Relaxed structures: ScAlO3

In ScAlO3, a fraction x of the Al atoms was replaced by Ga. Every composition used one cell of 10 atoms with 2 of these sites, and the atoms and the lattice relaxed.

ScAlO3 (C2/m), relaxed in r2SCAN (VASP):
{"group": "C2/m", "cell": {"a": 12.62, "b": 3.117, "c": 5.848, "beta": 101.68}, "sites": [["Al", "4i", 0.0887, 0, 0.7898], ["O", "4i", 0.0173, 0.5, 0.7472], ["O", "4i", 0.1535, 0, 0.0853], ["O", "4i", 0.1708, 0, 0.5752], ["Sc", "4i", 0.1538, 0.5, 0.3103]]}

Sc2AlGaO6 (Cm), relaxed in PBEsol (VASP):
{"group": "Cm", "cell": {"a": 12.702, "b": 3.14, "c": 5.892, "beta": 102.05}, "sites": [["Al", "2a", 0.089, 0, 0.7893], ["Ga", "2a", 0.4107, 0.5, 0.2095], ["O", "2a", 0.0161, 0.5, 0.7486], ["O", "2a", 0.1545, 0, 0.0867], ["O", "2a", 0.1705, 0, 0.5735], ["O", "2a", 0.327, 0.5, 0.4323], ["O", "2a", 0.3422, 0.5, 0.9045], ["O", "2a", 0.4892, 0, 0.2574], ["Sc", "2a", 0.1554, 0.5, 0.3096], ["Sc", "2a", 0.3453, 0, 0.6886]]}

Sc2AlGaO6 (Cm), relaxed in r2SCAN (VASP):
{"group": "Cm", "cell": {"a": 12.731, "b": 3.146, "c": 5.907, "beta": 101.95}, "sites": [["Al", "2a", 0.0892, 0, 0.7899], ["Ga", "2a", 0.4105, 0.5, 0.2089], ["O", "2a", 0.0173, 0.5, 0.7496], ["O", "2a", 0.154, 0, 0.0853], ["O", "2a", 0.1701, 0, 0.5749], ["O", "2a", 0.327, 0.5, 0.4314], ["O", "2a", 0.3427, 0.5, 0.905], ["O", "2a", 0.4885, 0, 0.2571], ["Sc", "2a", 0.1549, 0.5, 0.3098], ["Sc", "2a", 0.3457, 0, 0.6882]]}

Sc2AlGaO6 (Cm), relaxed in PBE (SIESTA):
{"group": "Cm", "cell": {"a": 12.84, "b": 3.175, "c": 5.947, "beta": 102.02}, "sites": [["Al", "2a", 0.4104, 0.5, 0.2102], ["Ga", "2a", 0.09, 0, 0.7912], ["O", "2a", 0.0104, 0.5, 0.7422], ["O", "2a", 0.1586, 0, 0.098], ["O", "2a", 0.1737, 0, 0.5665], ["O", "2a", 0.3293, 0.5, 0.4274], ["O", "2a", 0.3448, 0.5, 0.912], ["O", "2a", 0.4836, 0, 0.2503], ["Sc", "2a", 0.1543, 0.5, 0.3111], ["Sc", "2a", 0.345, 0, 0.691]]}

ScGaO3 (C2/m), relaxed in PBEsol (VASP):
{"group": "C2/m", "cell": {"a": 12.801, "b": 3.165, "c": 5.942, "beta": 102.34}, "sites": [["Ga", "4i", 0.0896, 0, 0.7897], ["O", "4i", 0.0107, 0.5, 0.7449], ["O", "4i", 0.1579, 0, 0.0949], ["O", "4i", 0.1724, 0, 0.5672], ["Sc", "4i", 0.1558, 0.5, 0.3104]]}

ScGaO3 (C2/m), relaxed in r2SCAN (VASP):
{"group": "C2/m", "cell": {"a": 12.835, "b": 3.175, "c": 5.966, "beta": 102.41}, "sites": [["Ga", "4i", 0.09, 0, 0.7893], ["O", "4i", 0.0115, 0.5, 0.7451], ["O", "4i", 0.1576, 0, 0.094], ["O", "4i", 0.1723, 0, 0.5673], ["Sc", "4i", 0.1554, 0.5, 0.3102]]}
